Trigonal Mg2PbZnS4 from first principles

Mg2PbZnS4 was derived from Mg2HgZnS4 (P3m1; itself made from ZnS by substitution) by replacing Hg by Pb.

How was it computed?
We optimised the atoms and lattice with plane-wave HSE06 in VASP, keeping the symmetry. For comparison we relaxed it with r2SCAN (VASP) and the machine-learned potential MACE-MPA-0.

Computing times, on virtual CPUs of a shared Intel Xeon server
Method | k-points | One run
HSE06 (VASP) | 5×5×2 | 5.3 min on 6 CPUs
r2SCAN (VASP) | 7×7×2 | 4.2 min on 1 CPU
SCAN+rVV10 (VASP) | 7×7×2 | 4 min on 2 CPUs
DD-r2SCANH (VASP) | 4×4×1 | 2.7 min on 1 CPU
MACE-MPA-0 | n/a | under 1 s on 1 CPU
One run is the wall time to compute the 8-atom cell from scratch, at fixed geometry with those k-points, plus any analysis of its bands, orbitals and charges, which differs between methods. One run of DD-r2SCANH (VASP) leaves out the run for its permittivity. Semilocal runs correct the energies, forces and stresses of HSE06 (VASP) for a coarse k-mesh, and a single run's time leaves them out.

A machine-learned potential finds that this structure, once disturbed, distorts and gains at least 38 meV per atom. Spin-orbit coupling is left out of the properties listed below, though the crystal holds Pb. The formation energy's elemental references include the S8 molecule. The HSE06 k-mesh is coarse, which can put its gap about 0.05 eV off.

Where are the atoms?
Trigonal, P3m1 (No. 156), with a = 4.014 Å, c = 14.063 Å
Mg 1c (2/3, 1/3, 0.2466), 1b (1/3, 2/3, 0.4739)
S 1a (0, 0, 0.9768), 1c (2/3, 1/3, 0.4236), 1b (1/3, 2/3, 0.6520), 1b (1/3, 2/3, 0.1957)
Zn 1b (1/3, 2/3, 0.0254)
Pb 1a (0, 0, 0.7561)

What does the calculation predict?
Property | Method and value
Band gap (eV) | HSE06 gives 2.05, r2SCAN gives 1.52
Formation energy (eV/atom) | HSE06 gives −1.051, r2SCAN gives −1.140, MACE-MPA-0 gives −0.970
Volume per atom (Å³) | HSE06 gives 24.53, r2SCAN gives 24.35, MACE-MPA-0 gives 25.12
Harmonic-mean electron mass (m_e) | HSE06 gives 0.735, r2SCAN gives 0.770
Harmonic-mean hole mass (m_e) | HSE06 gives 1.65
Highest TO phonon at Γ (cm⁻¹) | MACE-MPA-0 gives 345

In HSE06 the gap is indirect.

What is known of its stability?
At 0 K, PBEsol in the program VASP finds a vibration that is very soft or unstable.